Relaxed structures from a DFT study of C on O's site in SrTiO3 (Pm-3m)

They can include metastable forms and reference structures, such as a clean host or a free molecule. Learned potentials proposed many of the starting structures, and made any amorphous part.

A periodic cell (CO77Sr26Ti26, charge +4), relaxed in r2SCAN:
130
Lattice="11.72 3.9067 0 0 11.72 -3.9067 3.9067 0 11.72" pbc="T T T"
O 2.017 7.82 -1.951
O 5.842 7.812 -1.954
O 7.8 9.735 -2.007
Ti 5.853 9.775 -1.958
Ti 9.738 9.802 -1.977
O 9.681 11.725 -1.957
O 1.85 11.751 -1.972
O 11.706 13.58 -2.013
Ti 1.96 9.754 -1.948
O 3.891 9.823 -1.887
O 11.716 9.865 -1.947
O 5.876 11.731 -1.934
Ti 9.77 13.656 -1.941
O 7.798 13.734 -1.825
Sr 11.716 8.252 -0.104
Sr 7.77 3.827 -0.025
Sr 3.912 3.976 -0.023
O 2.023 5.91 0.012
O 5.728 5.877 0.02
Sr 3.891 7.83 0.001
Sr 7.764 7.899 -0.011
O 1.876 9.768 0.012
O 5.898 9.761 0.007
O 9.714 9.824 0
Sr 3.929 11.653 0.033
Sr 7.811 11.706 -0.001
Sr 11.708 11.774 -0.002
O 9.845 13.682 -0.001
O 1.19 1.946 0.136
O 10.698 5.859 0.244
C 11.835 5.859 0.882
O 3.85 1.94 1.728
O 7.86 5.849 1.757
Ti 5.91 1.951 1.926
O 1.875 3.868 1.914
O 9.862 3.94 1.892
O 9.857 7.767 1.891
O 3.9 9.768 1.91
O 11.718 9.831 1.912
O 5.837 3.905 1.954
Ti 1.917 5.888 1.965
Ti 5.779 5.856 1.96
O 1.971 7.819 2.004
O 5.854 7.8 1.982
Ti 5.842 9.749 1.951
O 7.816 9.718 2.001
Ti 1.927 9.76 1.968
Ti 9.736 9.783 1.958
O 5.862 11.717 1.956
O 9.719 11.722 1.989
Ti 9.72 13.67 1.965
O 11.694 13.652 2.046
Ti 2.075 1.955 2.076
O 3.898 5.834 2.063
Ti 9.631 5.861 2.064
O 1.967 1.959 3.896
O 5.663 1.954 3.898
Sr 7.792 3.886 3.95
Sr 3.92 3.959 3.947
O 5.987 5.838 3.895
O 9.797 5.853 3.871
Sr 3.886 7.831 3.924
Sr 7.783 7.847 3.947
O 9.804 9.728 3.9
O 13.607 9.72 3.909
O 5.823 9.79 3.915
Sr 3.905 11.641 3.872
Sr 7.804 11.685 3.886
Sr 11.677 11.716 3.91
O 9.578 13.688 3.929
O 13.709 13.731 3.92
Sr 11.702 3.827 3.976
Sr 11.697 7.888 3.964
O 7.784 1.964 5.7
Ti 5.836 1.94 5.792
O 3.914 5.883 5.789
Ti 5.88 5.858 5.843
O 11.72 5.868 5.756
O 5.9 7.799 5.846
Ti 5.867 9.737 5.844
O 7.804 9.776 5.805
Ti 13.664 9.762 5.845
O 9.742 11.719 5.845
O 13.623 11.704 5.839
Ti 13.603 13.638 5.841
O 11.688 13.677 5.767
O 5.833 3.898 5.858
O 9.772 3.903 5.868
O 13.657 3.914 5.852
O 7.845 5.833 5.924
Ti 9.788 5.86 5.945
Ti 13.649 5.854 5.883
O 9.744 7.801 5.867
O 13.687 7.796 5.872
O 3.893 9.677 5.874
O 11.706 9.743 5.906
Ti 9.756 9.763 5.858
O 5.812 11.74 5.947
Ti 9.684 13.668 5.872
O 3.875 1.932 6.016
Sr 3.886 11.278 7.716
O 6.063 1.955 7.814
Sr 11.675 3.85 7.822
Sr 7.817 3.936 7.808
Sr 3.917 3.975 7.77
O 5.822 5.84 7.809
O 13.426 5.848 7.832
O 9.924 5.854 7.84
Sr 3.907 7.75 7.799
Sr 7.821 7.816 7.821
Sr 11.694 7.861 7.811
O 5.908 9.726 7.818
O 13.709 9.735 7.813
O 9.698 9.77 7.815
Sr 7.835 11.643 7.791
Sr 11.705 11.701 7.789
O 13.571 13.622 7.817
O 9.886 13.652 7.827
O 3.89 1.952 9.402
Ti 5.8 1.951 9.61
Ti 13.717 5.86 9.629
O 7.828 5.834 9.682
Ti 5.915 5.894 9.737
O 9.765 3.907 9.79
Ti 9.816 5.868 9.826
O 5.812 3.888 9.857
O 13.693 3.939 9.897
O 13.707 7.784 9.883
O 7.739 1.956 10.041
O 11.774 5.869 10.06

A periodic cell (CO35Sr12Ti12, charge -1, atomic moments summing to 0.6 μB), relaxed in r2SCAN:
60
Lattice="3.9067 7.8133 3.9067 3.9067 3.9067 -7.8133 -3.9067 7.8133 -3.9067" pbc="T T T"
O -0.006 9.833 -9.734
O 1.973 9.75 -7.813
Sr 0.008 11.699 -7.801
O 1.935 13.695 -7.814
Ti 1.944 5.862 -5.864
C 3.907 5.867 -5.875
O -1.947 7.835 -5.864
Ti 1.946 9.746 -5.857
Ti -1.956 9.769 -5.858
O -0.01 9.83 -5.867
O 1.995 11.723 -5.882
O 0.006 13.649 -5.855
Ti 1.958 13.674 -5.865
O 3.908 13.681 -5.884
Ti 5.858 13.673 -5.856
O 5.834 15.625 -5.867
O 1.82 7.85 -5.842
O 3.912 9.686 -5.85
O 5.828 11.725 -5.839
O 1.972 15.623 -5.848
O 1.974 5.843 -3.913
Sr -0.001 7.812 -3.904
Sr 3.908 7.837 -3.888
O -1.928 9.753 -3.899
O 1.958 9.797 -3.91
O 5.882 9.75 -3.907
Sr 0.012 11.723 -3.908
Sr 3.9 11.719 -3.91
O 1.949 13.66 -3.914
O 5.833 13.686 -3.905
Sr 3.898 15.632 -3.91
O 0.01 5.81 -1.989
Ti -1.947 5.881 -1.956
Ti 1.957 5.859 -1.955
O 1.963 7.792 -1.979
O 3.909 9.713 -1.968
Ti -1.942 9.768 -1.953
Ti 5.843 9.789 -1.951
O 5.721 11.687 -1.97
O -1.797 11.754 -1.971
O -0.002 13.744 -1.982
Ti 1.956 13.674 -1.956
O -0.004 1.964 -1.91
O 1.948 3.907 -1.937
O -1.834 7.777 -1.938
O 0.082 9.736 -1.909
Ti 1.951 9.767 -1.949
O 1.945 11.72 -1.938
O 3.826 13.686 -1.94
Sr -0.003 3.936 -0.017
O 1.935 5.889 -0.009
Sr 0.01 7.811 0.004
Sr 3.909 7.814 -0.002
O 2.01 9.75 0.009
O 5.835 9.771 0.009
Sr 0.005 11.72 0.003
Sr 3.899 11.719 -0.003
O 1.902 13.675 0.005
Sr -0.005 15.601 -0.017
Ti 1.971 5.839 1.951

A periodic cell (CO35Sr12Ti12, charge +4), relaxed in HSE06:
60
Lattice="3.9067 7.8133 3.9067 3.9067 3.9067 -7.8133 -3.9067 7.8133 -3.9067" pbc="T T T"
Ti 1.953 9.6 -9.761
O 0.865 12.157 -9.75
O 1.944 9.894 -7.856
O 1.981 5.883 -7.797
O -1.889 9.849 -7.838
O 1.906 13.647 -7.845
Sr -0.008 11.626 -7.397
O 2.589 4.045 -5.856
C 3.601 4.853 -5.854
Ti 1.825 6.051 -5.887
O -1.881 7.807 -5.91
O 2.007 7.836 -5.896
O 3.917 9.755 -5.854
Ti 5.818 9.793 -5.897
O 5.809 11.734 -5.878
Ti 1.954 13.662 -5.854
O 3.934 13.79 -5.883
O 1.837 15.641 -5.866
O 3.938 17.306 -5.878
O 5.804 7.791 -5.848
Ti -1.99 9.755 -5.839
O 0.031 9.787 -5.777
Ti 1.986 9.834 -5.815
O 2.034 11.736 -5.826
O 0.022 13.614 -5.803
Sr 0.041 3.897 -3.864
O 1.998 5.911 -3.924
O -1.971 5.977 -3.885
Sr 0.03 7.862 -3.945
Sr 3.923 7.866 -3.852
O -2.029 9.723 -3.857
O 2.005 9.773 -3.895
O 5.895 9.832 -3.891
Sr 3.909 11.737 -3.941
Sr 0.018 11.775 -3.899
O 2.017 13.677 -3.915
Sr 3.863 15.641 -3.892
O -1.751 3.926 -1.952
Ti 1.943 5.931 -1.971
O -0.025 6.102 -1.974
O -0.044 9.608 -1.963
Ti 5.979 9.629 -1.96
Ti 1.937 13.638 -1.978
O -0.005 13.678 -2.021
O 1.871 3.932 -1.922
O 2.119 7.859 -1.933
Ti 2.113 9.803 -1.938
Ti -1.788 9.901 -1.943
O 3.972 9.985 -1.948
O 1.853 11.727 -1.937
O 3.934 13.527 -1.93
Sr 0.024 15.505 -0.39
Sr 0.04 3.96 -0.059
O 1.913 5.872 0.011
Sr 0.067 7.817 0.033
Sr 3.931 7.797 -0.026
O 1.966 9.803 0.003
Sr 0.057 11.707 -0.015
Ti 1.942 9.728 1.933
O 3.928 9.688 1.913

A periodic cell (CO35Sr12Ti12, charge +2), relaxed in HSE06:
60
Lattice="3.9067 7.8133 3.9067 3.9067 3.9067 -7.8133 -3.9067 7.8133 -3.9067" pbc="T T T"
O 1.876 11.759 -9.766
O -0.029 9.782 -9.64
Sr 3.857 7.817 -7.854
O 2.053 9.761 -7.822
Sr 3.86 11.729 -7.772
O 1.928 13.686 -7.765
Sr 3.904 15.639 -7.786
Sr 0.133 11.524 -7.651
Ti 1.737 5.856 -6.083
O 3.909 13.668 -5.971
O 1.9 7.783 -5.886
O -0.027 9.754 -5.877
Ti 1.935 13.68 -5.881
O 5.787 7.792 -5.845
Ti 1.983 9.711 -5.842
O 3.89 9.749 -5.753
Ti -1.99 9.766 -5.825
Ti 5.865 9.775 -5.758
O 1.95 11.709 -5.843
O 5.848 11.695 -5.845
O 1.944 15.633 -5.815
C 3.779 5.86 -5.663
O -0.007 13.666 -5.699
O -0.066 5.865 -5.538
O 3.099 5.849 -4.589
Sr 3.826 11.685 -3.966
O 5.654 13.691 -3.976
Sr 3.848 15.678 -3.962
Sr -0.058 7.884 -3.899
O -1.951 9.826 -3.885
O 1.895 9.773 -3.904
O 5.949 9.752 -3.901
Sr 0.048 11.699 -3.9
O 2.099 13.668 -3.852
Sr 4.041 7.99 -3.744
O 0.007 5.888 -2.16
O 1.938 3.984 -2.086
O 1.98 7.742 -2.117
O -0.041 13.644 -2.075
Ti -1.936 5.864 -2.009
Ti 1.985 9.766 -1.967
O 3.903 9.782 -2.001
O 5.805 11.746 -2.001
Ti 1.919 13.663 -1.96
O -0.019 1.976 -1.863
O 0.036 9.733 -1.861
Ti -1.855 9.79 -1.926
Ti 5.899 9.825 -1.874
O 1.931 11.704 -1.926
O 1.904 15.648 -1.944
Ti 1.962 5.868 -1.74
O 1.777 5.859 0.004
Sr 3.946 7.831 0.031
O 2.039 9.682 -0.019
O 5.783 9.78 0.013
Sr 3.846 11.652 0.019
O 1.744 13.702 0.018
Ti 1.898 9.755 1.875
O 1.941 11.723 1.899
Sr 3.903 7.797 3.868

A periodic cell (CO35Sr12Ti12, charge +1, net moment 1 μB), relaxed in HSE06:
60
Lattice="3.9067 7.8133 3.9067 3.9067 3.9067 -7.8133 -3.9067 7.8133 -3.9067" pbc="T T T"
Ti 1.956 13.689 -9.733
O -0.024 9.813 -9.632
Sr 3.843 7.803 -7.813
O 2.068 9.765 -7.824
Sr 3.852 11.734 -7.788
O 1.925 13.687 -7.76
Sr 3.899 15.622 -7.798
Sr 0.12 11.576 -7.704
Ti 1.776 5.854 -6.045
O 3.914 13.67 -5.972
O 1.828 7.819 -5.91
Ti 1.963 9.714 -5.853
O -0.03 9.794 -5.885
Ti 1.938 13.679 -5.863
O -1.973 7.84 -5.845
Ti -1.986 9.772 -5.836
Ti 5.877 9.757 -5.771
O 1.966 11.72 -5.848
O 5.842 11.703 -5.847
O 1.956 15.631 -5.824
O 3.899 9.715 -5.744
O 0.001 13.664 -5.66
C 3.787 5.867 -5.64
O -0.058 5.867 -5.513
O 3 5.851 -4.522
Sr 3.839 11.665 -3.955
O 5.684 13.691 -3.967
Sr 3.86 15.691 -3.961
Sr -0.058 7.889 -3.892
O 5.975 9.747 -3.909
O -1.972 9.827 -3.87
O 1.881 9.781 -3.91
Sr 0.032 11.692 -3.883
Sr 7.797 11.721 -3.908
O 2.14 13.671 -3.853
Sr 4.011 7.942 -3.791
O 0.027 5.851 -2.201
O 1.953 3.964 -2.079
O 1.969 7.738 -2.114
O -0.015 13.694 -2.111
Ti -1.927 5.876 -2.003
O -1.923 7.813 -1.962
O 3.9 9.748 -2.019
Ti 1.942 9.758 -1.966
O -1.898 11.737 -1.95
O 5.731 11.717 -2.018
Ti 1.934 13.674 -1.95
O -0.013 1.973 -1.861
Ti 5.872 9.819 -1.897
O 1.938 11.711 -1.93
Ti 1.957 5.856 -1.773
O 0.042 9.733 -1.847
O 1.758 5.867 -0.013
Sr 3.945 7.838 0.026
O 2.053 9.682 -0.019
O 5.768 9.774 0.013
Sr 3.846 11.649 0.015
O 1.725 13.692 0.017
Ti 1.907 9.754 1.89
O 1.933 11.717 1.906

A periodic cell (CO35Sr12Ti12, net moment 2 μB), relaxed in HSE06:
60
Lattice="3.9067 7.8133 3.9067 3.9067 3.9067 -7.8133 -3.9067 7.8133 -3.9067" pbc="T T T"
O -0.003 9.792 -9.745
O 1.962 9.763 -7.813
Sr 0.004 11.688 -7.774
O 1.99 13.681 -7.814
Sr 3.921 15.633 -7.795
Ti 1.853 5.866 -5.863
C 3.907 5.862 -5.867
O 1.912 7.814 -5.857
O 3.91 9.739 -5.864
O 0.003 9.773 -5.865
Ti 1.954 9.76 -5.859
O 1.966 11.715 -5.867
O 5.855 11.72 -5.856
O 0.003 13.659 -5.885
Ti 1.958 13.678 -5.868
O 3.907 13.676 -5.87
Ti 5.856 13.67 -5.851
O 1.956 15.628 -5.854
O 5.853 15.633 -5.861
Ti -1.959 9.765 -5.848
O 1.945 1.96 -3.898
O 1.919 5.857 -3.909
Sr 0.001 7.813 -3.906
Sr 3.917 7.843 -3.872
O -1.899 9.76 -3.904
O 1.979 9.769 -3.911
O 5.869 9.762 -3.907
Sr 0.015 11.729 -3.925
Sr 3.893 11.714 -3.924
O 1.936 13.668 -3.917
O 5.804 13.677 -3.906
Sr 3.886 15.64 -3.918
Ti -1.954 5.868 -1.954
O -0.001 5.857 -1.965
Ti 1.961 5.864 -1.963
O 1.986 7.806 -1.958
O 3.925 9.767 -1.957
O -1.909 11.721 -1.961
O 5.821 11.72 -1.955
O -0.017 13.678 -1.967
Ti 1.927 13.671 -1.958
O 1.925 15.635 -1.958
O -0.002 1.965 -1.909
O 1.952 3.907 -1.949
O -1.914 7.813 -1.946
Ti -1.852 9.761 -1.95
O 0.088 9.754 -1.939
Ti 1.982 9.771 -1.948
Ti 5.864 9.784 -1.948
O 1.951 11.72 -1.949
O 3.82 13.682 -1.945
Sr -0.003 3.943 -0.04
O 1.945 5.864 -0.008
Sr 0.021 7.802 0.013
Sr 3.907 7.813 0
O 1.992 9.764 0.012
Sr 3.893 11.712 0.018
O 1.91 13.681 0.005
Sr -0.01 15.596 -0.034
Ti 1.95 5.843 1.95

A periodic cell (CO35Sr12Ti12, charge -1, net moment 1 μB), relaxed in HSE06:
60
Lattice="3.9067 7.8133 3.9067 3.9067 3.9067 -7.8133 -3.9067 7.8133 -3.9067" pbc="T T T"
O 1.931 11.69 -9.726
O 1.896 5.915 -7.806
O 1.993 9.731 -7.814
Sr 0.016 11.721 -7.83
O 1.941 13.731 -7.821
Sr 3.924 15.653 -7.786
Sr 3.905 19.524 -7.807
Ti 1.967 5.907 -5.866
C 3.914 5.991 -5.892
O -1.812 7.844 -5.889
Ti -1.936 9.785 -5.857
Ti 1.963 9.754 -5.859
O -0.006 9.954 -5.898
O 2.1 11.735 -5.905
O 0.009 13.535 -5.857
Ti 1.969 13.689 -5.87
O 3.909 13.816 -5.895
O 1.704 7.863 -5.821
O 3.91 9.598 -5.844
O 5.715 11.739 -5.818
O 1.834 15.63 -5.824
O 3.904 17.502 -5.811
O 1.913 1.991 -3.898
Sr 0.001 3.917 -3.91
O 1.979 5.837 -3.918
Sr -0.006 7.827 -3.889
Sr 3.921 7.877 -3.865
O -1.888 9.749 -3.901
O 5.895 9.733 -3.913
O 1.948 9.823 -3.916
Sr 0.03 11.743 -3.927
Sr 3.908 11.732 -3.911
O 1.964 13.648 -3.915
Sr 3.898 15.651 -3.926
O -1.832 3.91 -1.992
Ti -1.944 5.904 -1.958
Ti 1.979 5.882 -1.966
O 0.018 5.958 -1.994
O 2.107 7.801 -1.994
Ti -1.951 9.813 -1.955
Ti 5.843 9.817 -1.952
O 3.909 9.875 -1.989
O 5.888 11.695 -1.994
O -1.686 11.767 -1.991
Ti 1.983 13.688 -1.955
O -0.008 13.876 -1.991
O 1.828 3.915 -1.929
O 0.093 9.6 -1.911
Ti 1.93 9.789 -1.944
O 1.794 11.73 -1.916
O 3.819 13.535 -1.916
Sr 0.009 3.976 -0.056
O 1.928 5.91 -0.009
Sr 0.016 7.819 0.009
Sr 3.92 7.836 -0.003
O 2.021 9.737 0.01
O 1.89 13.717 0.003
Ti 1.997 5.851 1.949
O 3.908 9.651 2.017
Ti 1.97 9.776 1.961

A periodic cell (CO35Sr12Ti12, charge -2), relaxed in HSE06:
60
Lattice="3.9067 7.8133 3.9067 3.9067 3.9067 -7.8133 -3.9067 7.8133 -3.9067" pbc="T T T"
Ti 1.864 13.716 -9.77
O 1.86 11.694 -9.741
Sr 3.9 3.912 -7.802
Sr -0.015 7.833 -7.819
O 1.987 9.743 -7.815
Sr -0.002 11.741 -7.843
Sr 3.907 11.724 -7.809
O 2.003 13.715 -7.785
Sr 3.909 15.65 -7.803
O 2.037 3.887 -5.891
Ti 2.047 5.905 -5.874
C 3.91 6.022 -5.896
O -1.792 7.841 -5.893
Ti 1.951 9.755 -5.859
O 0.005 9.979 -5.934
O 2.133 11.737 -5.882
O -0.002 13.502 -5.88
Ti 1.964 13.687 -5.893
O 3.904 13.858 -5.895
O 1.701 7.864 -5.829
O 3.904 9.588 -5.846
Ti -1.938 9.78 -5.831
O 5.681 11.743 -5.837
Ti 5.855 13.683 -5.83
O 1.794 15.631 -5.825
O 3.903 17.45 -5.812
O 1.881 5.841 -3.88
Sr -0.008 7.82 -3.89
Sr 3.916 7.859 -3.877
O 5.892 9.744 -3.909
O -1.802 9.754 -3.938
O 1.934 9.813 -3.918
Sr 0.015 11.737 -3.929
Sr 3.912 11.733 -3.906
O 1.945 13.655 -3.913
O 5.738 13.726 -3.936
O -1.803 3.916 -1.993
Ti -1.956 5.898 -1.956
Ti 1.958 5.877 -1.99
O -0.001 6.011 -1.956
O 2.149 7.802 -1.977
O 3.919 9.923 -1.994
O -1.69 11.764 -1.983
Ti 1.986 13.678 -1.968
O -0.026 13.899 -1.981
O 1.793 3.916 -1.929
O 0.106 9.557 -1.901
Ti 1.908 9.777 -1.935
Ti 5.831 9.809 -1.947
O 1.753 11.728 -1.927
O 3.794 13.5 -1.927
Sr -0.003 3.959 -0.049
O 1.937 5.9 -0.003
Sr 3.913 7.835 0.008
O 2.029 9.75 0.008
O 5.804 9.803 0
Sr 3.904 11.729 -0.009
O 1.892 13.712 0.008
Ti 1.986 5.847 1.94
O 3.91 9.626 2.041

A periodic cell (CO35Sr12Ti12, charge +3, net moment 1 μB), relaxed in HSE06:
60
Lattice="3.9067 7.8133 3.9067 3.9067 3.9067 -7.8133 -3.9067 7.8133 -3.9067" pbc="T T T"
O 0.938 12.115 -9.755
Sr -0.024 7.814 -7.787
O -1.904 9.83 -7.828
O 1.936 9.863 -7.834
O 1.895 13.685 -7.826
Sr -0.017 11.647 -7.461
O 2.57 4.018 -5.858
C 3.638 4.895 -5.866
Ti 1.901 6.002 -5.876
O -1.878 7.802 -5.898
O 2.072 7.805 -5.886
O 5.782 7.779 -5.86
O 5.812 11.736 -5.879
Ti 1.963 13.68 -5.876
O 3.911 13.792 -5.924
O 3.934 17.302 -5.869
Ti -1.977 9.763 -5.838
O 0.029 9.773 -5.797
Ti 1.993 9.833 -5.828
O 3.916 9.776 -5.848
O 2.02 11.738 -5.834
O 0.007 13.616 -5.809
Ti 5.854 13.638 -5.849
O 1.827 15.655 -5.848
Sr 0.049 7.845 -3.953
O 5.803 13.717 -3.952
Sr 0.047 3.905 -3.868
O 1.918 5.917 -3.873
O -1.966 5.965 -3.885
Sr 3.93 7.869 -3.855
O -1.997 9.748 -3.877
O 1.987 9.767 -3.897
O 5.9 9.802 -3.903
Sr 3.913 11.742 -3.941
Sr 0.024 11.773 -3.91
O 2.018 13.68 -3.913
O -1.749 3.939 -1.967
Ti -1.948 5.711 -1.95
Ti 1.947 5.935 -1.975
O -0.063 9.587 -1.95
Ti 5.987 9.661 -1.953
Ti -1.81 9.873 -1.95
O 3.972 10.002 -1.96
Ti 1.968 13.646 -1.984
O -0.01 13.679 -2.018
O 1.867 3.93 -1.927
O -0.051 6.133 -1.94
O 2.122 7.864 -1.923
Ti 2.113 9.806 -1.928
O 1.84 11.727 -1.948
O 3.943 13.514 -1.933
Sr 0.027 15.52 -0.336
Sr 0.043 3.959 -0.056
O 1.909 5.866 0.019
Sr 0.075 7.819 0.043
Sr 3.938 7.799 -0.013
O 1.972 9.81 -0.015
Sr 0.056 11.71 -0.023
Ti 1.932 5.878 1.924
O 3.925 9.688 1.928

A periodic cell (CO35Sr12Ti12), relaxed in HSE06:
60
Lattice="3.9067 7.8133 3.9067 3.9067 3.9067 -7.8133 -3.9067 7.8133 -3.9067" pbc="T T T"
O 1.017 12.24 -9.759
O 1.963 9.857 -7.855
Sr -0.007 7.784 -7.759
Sr 3.94 11.708 -7.767
O 2.073 13.764 -7.789
Sr -0.068 11.664 -7.677
C 4.026 5.576 -5.86
Ti 2.109 5.815 -5.864
O -1.864 7.821 -5.874
O 1.99 7.784 -5.887
O 3.918 9.683 -5.856
O 0.035 9.809 -5.91
O 2.077 11.726 -5.861
O 0.005 13.536 -5.879
Ti 1.979 13.704 -5.894
O 3.93 13.84 -5.872
Ti -1.948 9.741 -5.822
Ti 1.998 9.773 -5.85
O 5.731 11.737 -5.843
Ti 5.849 13.617 -5.817
O 1.808 15.617 -5.815
O 3.901 17.393 -5.819
Sr 0.076 7.798 -3.985
Sr 0.068 11.766 -3.968
O 5.782 13.69 -3.955
O 1.871 5.855 -3.858
O -2.028 5.974 -3.857
Sr 3.944 7.82 -3.882
O 5.889 9.733 -3.912
O -1.786 9.823 -3.932
O 1.94 9.78 -3.922
Sr 3.909 11.711 -3.874
O 1.975 13.652 -3.897
O -1.755 3.939 -1.975
Ti 1.947 5.881 -1.991
O -0.076 6.158 -1.959
O 2.149 7.804 -1.965
Ti -1.812 9.922 -1.96
O 3.887 9.87 -1.98
O 5.873 11.667 -1.974
O -1.811 11.767 -1.986
Ti 2.011 13.649 -1.964
O -0.032 13.806 -2.011
O 1.809 3.928 -1.946
Ti -1.94 5.715 -1.948
O 0.042 9.461 -1.933
Ti 1.984 9.732 -1.926
Ti 5.89 9.77 -1.945
O 1.774 11.71 -1.911
O 3.84 13.552 -1.916
Sr 0.066 3.874 0.006
O 1.912 5.892 0.001
Sr 3.946 7.813 -0.02
O 1.993 9.755 0.004
O 5.831 9.789 0.004
Sr 0.031 11.75 0.026
Sr 3.961 11.681 -0.037
Ti 1.988 5.883 1.921
O 3.921 9.653 2.017
Sr 3.854 7.748 3.789

A periodic cell (CO35Sr12Ti12, charge +2, net moment 2 μB), relaxed in HSE06:
60
Lattice="3.9067 7.8133 3.9067 3.9067 3.9067 -7.8133 -3.9067 7.8133 -3.9067" pbc="T T T"
O -0.024 9.813 -9.663
Sr 3.864 7.81 -7.817
O 2.052 9.748 -7.819
Sr 3.862 11.731 -7.775
O 1.931 13.687 -7.787
Sr 3.902 15.629 -7.78
Sr 0.117 11.534 -7.691
Ti 1.68 5.855 -6.059
O 1.854 7.789 -5.881
Ti 1.953 9.707 -5.859
O -0.024 9.774 -5.866
O 1.96 11.711 -5.859
Ti 1.934 13.68 -5.859
O 3.908 13.674 -5.944
O -1.976 7.836 -5.847
O 3.901 9.714 -5.765
Ti -1.997 9.768 -5.835
Ti 5.843 9.762 -5.76
O 5.84 11.71 -5.844
O 1.949 15.639 -5.836
O 0.002 13.666 -5.723
O -0.047 5.864 -5.578
C 3.821 5.86 -5.532
O 3.006 5.847 -4.521
Sr 3.823 11.678 -3.978
Sr 3.845 15.685 -3.978
Sr -0.061 7.884 -3.898
O -1.995 9.811 -3.869
O 1.902 9.78 -3.908
O 5.945 9.763 -3.902
Sr 0.03 11.697 -3.902
Sr 7.809 11.713 -3.907
O 2.091 13.67 -3.868
O 5.715 13.688 -3.931
Sr 4.011 7.977 -3.773
O 0.035 5.842 -2.181
O 1.957 3.961 -2.056
O 1.965 7.748 -2.102
O -0.016 13.705 -2.081
Ti -1.915 5.873 -2.011
O -1.908 7.807 -1.957
Ti 1.986 9.769 -1.985
O 3.89 9.765 -1.993
O 5.754 11.739 -1.991
Ti 1.858 13.672 -1.966
O -0.021 1.97 -1.886
O 0.019 9.736 -1.895
Ti -1.847 9.786 -1.923
Ti 5.893 9.825 -1.888
O -1.892 11.743 -1.949
O 1.924 11.71 -1.94
Ti 1.959 5.864 -1.755
O 1.79 5.872 -0.006
Sr 3.937 7.84 0.017
O 2.012 9.696 -0.02
O 5.789 9.776 0.012
Sr 3.836 11.646 0.02
O 1.769 13.687 0.005
Ti 1.902 9.752 1.868
O 1.94 11.715 1.917

A periodic cell (CO35Sr12Ti12, charge +4), relaxed in DD-RSH-CAM:
60
Lattice="3.9067 7.8133 3.9067 3.9067 3.9067 -7.8133 -3.9067 7.8133 -3.9067" pbc="T T T"
O 0.832 12.236 -9.75
O 1.95 9.88 -7.862
O 1.953 5.896 -7.796
O -1.898 9.834 -7.84
O 1.932 13.668 -7.848
Sr -0.005 11.599 -7.419
O 2.579 4.076 -5.855
C 3.566 4.896 -5.855
Ti 1.804 6.072 -5.89
O -1.895 7.807 -5.903
O 1.994 7.847 -5.892
O 5.809 7.799 -5.851
O 3.921 9.764 -5.855
Ti 5.82 9.795 -5.898
O 5.826 11.729 -5.869
Ti 1.96 13.652 -5.862
O 3.934 13.761 -5.885
O 1.866 15.635 -5.86
O 3.943 17.329 -5.873
Ti -1.988 9.749 -5.835
O 0.033 9.783 -5.787
Ti 1.985 9.828 -5.814
O 2.019 11.736 -5.834
O 0.023 13.618 -5.829
Sr 0.046 3.885 -3.865
O 1.972 5.929 -3.926
O -1.971 5.962 -3.873
Sr 0.027 7.865 -3.932
O -1.999 9.739 -3.854
O 2.011 9.778 -3.898
O 5.895 9.82 -3.886
Sr 3.902 11.731 -3.944
Sr 0.025 11.784 -3.914
O 2.001 13.669 -3.914
Sr 3.847 15.639 -3.895
Sr 3.92 7.869 -3.84
O -1.773 3.909 -1.96
Ti 1.949 5.925 -1.98
O -0.026 6.07 -1.964
O -0.036 9.626 -1.958
Ti 5.982 9.616 -1.963
O 3.974 9.955 -1.951
Ti 1.936 13.633 -1.978
O -0.001 13.669 -2.012
O 1.887 3.93 -1.933
Ti -1.946 5.669 -1.946
O 2.103 7.854 -1.934
Ti 2.112 9.798 -1.935
Ti -1.772 9.925 -1.941
O 1.87 11.723 -1.932
O 3.919 13.545 -1.936
Sr 0.032 15.483 -0.372
Sr 0.048 3.967 -0.07
O 1.927 5.877 0.012
Sr 0.077 7.808 0.034
Sr 3.93 7.791 -0.026
O 1.977 9.791 0.003
Sr 0.071 11.705 -0.007
Ti 1.946 9.72 1.94
O 3.93 9.691 1.935

A periodic cell (CO35Sr12Ti12, charge +2), relaxed in DD-RSH-CAM:
60
Lattice="3.9067 7.8133 3.9067 3.9067 3.9067 -7.8133 -3.9067 7.8133 -3.9067" pbc="T T T"
O 1.892 11.758 -9.771
O -0.03 9.79 -9.659
Sr 3.853 7.821 -7.865
O 2.037 9.764 -7.817
Sr 3.854 11.727 -7.772
O 1.937 13.684 -7.766
Sr 3.908 15.638 -7.778
Sr 0.133 11.534 -7.649
Ti 1.735 5.856 -6.098
O 3.903 13.665 -5.965
O 1.887 7.784 -5.903
O -0.027 9.764 -5.87
O 5.843 11.697 -5.851
Ti 1.938 13.684 -5.878
O 5.806 7.791 -5.836
Ti 1.978 9.704 -5.838
O 3.887 9.743 -5.76
Ti -1.986 9.766 -5.827
Ti 5.856 9.771 -5.763
O 1.953 11.709 -5.837
O 1.947 15.636 -5.82
C 3.779 5.861 -5.685
O -0.013 13.662 -5.713
O -0.065 5.863 -5.573
O 3.096 5.849 -4.622
Sr 3.828 11.681 -3.967
O 5.646 13.693 -3.988
Sr 3.84 15.686 -3.967
Sr -0.051 7.875 -3.902
O 5.93 9.749 -3.902
O -1.945 9.821 -3.885
O 1.91 9.769 -3.902
Sr 0.057 11.697 -3.897
O 2.076 13.665 -3.851
Sr 4.032 7.976 -3.733
O 1.943 3.982 -2.065
O 0.011 5.883 -2.128
O 1.98 7.738 -2.089
Ti -1.942 5.87 -2.001
Ti 1.983 9.762 -1.965
O 3.899 9.775 -1.986
O 5.787 11.747 -2.009
O -0.039 13.651 -2.043
Ti 1.919 13.662 -1.954
O -0.019 1.973 -1.877
O 0.042 9.736 -1.873
Ti -1.843 9.789 -1.92
Ti 5.893 9.833 -1.877
O 1.933 11.702 -1.931
O 1.902 15.649 -1.941
Ti 1.962 5.866 -1.729
O 1.803 5.856 0.016
Sr 3.959 7.835 0.032
O 2.03 9.691 -0.017
O 5.793 9.789 0.011
Sr 3.842 11.659 0.025
O 1.765 13.702 0.021
Ti 1.9 9.756 1.883
O 1.935 11.729 1.901
Sr 3.902 7.793 3.862
